Relaxed structures: Cu3SbSe4

In Cu3SbSe4, every Cu atom was replaced by Li, Na or Au. Each began in the structure of Cu3SbSe4, and the atoms and the lattice relaxed within its symmetry.

Cu3SbSe4 (I-42m), relaxed in MS-PBEl (VASP):
{"group": "I-42m", "cell": {"a": 5.677, "c": 11.342}, "sites": [["Cu", "2a", 0, 0, 0], ["Cu", "4d", 0, 0.5, 0.25], ["Sb", "2b", 0, 0, 0.5], ["Se", "8i", 0.2329, 0.2329, 0.8659]]}

Cu3SbSe4 (I-42m), relaxed in HISS (our DFT code):
{"group": "I-42m", "cell": {"a": 5.67, "c": 11.294}, "sites": [["Cu", "2a", 0, 0, 0], ["Cu", "4d", 0, 0.5, 0.25], ["Sb", "2b", 0, 0, 0.5], ["Se", "8i", 0.2455, 0.2455, 0.8703]]}

Li3SbSe4 (I-42m), relaxed in r2SCAN+SOC (our DFT code):
{"group": "I-42m", "cell": {"a": 5.972, "c": 11.37}, "sites": [["Li", "2a", 0, 0, 0], ["Li", "4d", 0, 0.5, 0.25], ["Sb", "2b", 0, 0, 0.5], ["Se", "8i", 0.2404, 0.2404, 0.372]]}

Na3SbSe4 (I-42m), relaxed in r2SCAN (our DFT code) (doubtful: two programs disagree under PBEsol):
{"group": "I-42m", "cell": {"a": 6.643, "c": 11.901}, "sites": [["Na", "2a", 0, 0, 0], ["Na", "4d", 0, 0.5, 0.25], ["Sb", "2b", 0, 0, 0.5], ["Se", "8i", 0.2178, 0.2178, 0.3814]]}

Na3SbSe4 (I-42m), relaxed in PBEsol (our DFT code) (doubtful: two programs disagree under PBEsol):
{"group": "I-42m", "cell": {"a": 6.637, "c": 11.832}, "sites": [["Na", "2a", 0, 0, 0], ["Na", "4d", 0, 0.5, 0.25], ["Sb", "2b", 0, 0, 0.5], ["Se", "8i", 0.2184, 0.2184, 0.3809]]}

Na3SbSe4 (I-42m), relaxed in r2SCAN+SOC (our DFT code):
{"group": "I-42m", "cell": {"a": 6.644, "c": 11.903}, "sites": [["Na", "2a", 0, 0, 0], ["Na", "4d", 0, 0.5, 0.25], ["Sb", "2b", 0, 0, 0.5], ["Se", "8i", 0.2178, 0.2178, 0.3814]]}

Na3SbSe4 (I-42m), relaxed in HSE06 (our DFT code):
{"group": "I-42m", "cell": {"a": 6.613, "c": 12.172}, "sites": [["Na", "2a", 0, 0, 0], ["Na", "4d", 0, 0.5, 0.25], ["Sb", "2b", 0, 0, 0.5], ["Se", "8i", 0.2172, 0.2172, 0.3832]]}

Au3SbSe4 (I-42m), unstable to distortion according to a learned potential, relaxed in PBEsol (our DFT code):
{"group": "I-42m", "cell": {"a": 5.98, "c": 11.799}, "sites": [["Au", "2a", 0, 0, 0], ["Au", "4d", 0, 0.5, 0.25], ["Sb", "2b", 0, 0, 0.5], ["Se", "8i", 0.2416, 0.2416, 0.8704]]}

Au3SbSe4 (I-42m), unstable to distortion according to a learned potential, relaxed in MS-PBEl (VASP):
{"group": "I-42m", "cell": {"a": 6.007, "c": 11.887}, "sites": [["Au", "2a", 0, 0, 0], ["Au", "4d", 0, 0.5, 0.25], ["Sb", "2b", 0, 0, 0.5], ["Se", "8i", 0.2414, 0.2414, 0.8704]]}

Au3SbSe4 (I-42m), unstable to distortion according to a learned potential, relaxed in r2SCAN+SOC (our DFT code):
{"group": "I-42m", "cell": {"a": 6.006, "c": 11.898}, "sites": [["Au", "2a", 0, 0, 0], ["Au", "4d", 0, 0.5, 0.25], ["Sb", "2b", 0, 0, 0.5], ["Se", "8i", 0.2437, 0.2437, 0.8714]]}

Au3SbSe4 (I-42m), unstable to distortion according to a learned potential, relaxed in HSE06 (our DFT code):
{"group": "I-42m", "cell": {"a": 6.0, "c": 11.994}, "sites": [["Au", "2a", 0, 0, 0], ["Au", "4d", 0, 0.5, 0.25], ["Sb", "2b", 0, 0, 0.5], ["Se", "8i", 0.2457, 0.2457, 0.3755]]}

Au3SbSe4 (I-42m), unstable to distortion according to a learned potential, relaxed in HISS (our DFT code):
{"group": "I-42m", "cell": {"a": 5.98, "c": 11.908}, "sites": [["Au", "2a", 0, 0, 0], ["Au", "4d", 0, 0.5, 0.25], ["Sb", "2b", 0, 0, 0.5], ["Se", "8i", 0.2435, 0.2435, 0.3765]]}
